Relaxed structures: FePt

In FePt, every Pt atom was replaced by Al, Pd or Ag. Each began in the structure of FePt, and the atoms and the lattice relaxed within its symmetry.

FeAg (P4/mmm), spin-polarized, unstable to distortion according to a learned potential, relaxed in PBE (VASP):
{"group": "P4/mmm", "cell": {"a": 2.721, "c": 4.062}, "sites": [["Ag", "1d", 0.5, 0.5, 0.5], ["Fe", "1a", 0, 0, 0]]}

FeAg (P4/mmm), held on the lattice of FePt, spin-polarized, relaxed in PBE (VASP):
{"group": "P4/mmm", "cell": {"a": 2.726, "c": 3.767}, "sites": [["Ag", "1d", 0.5, 0.5, 0.5], ["Fe", "1a", 0, 0, 0]]}
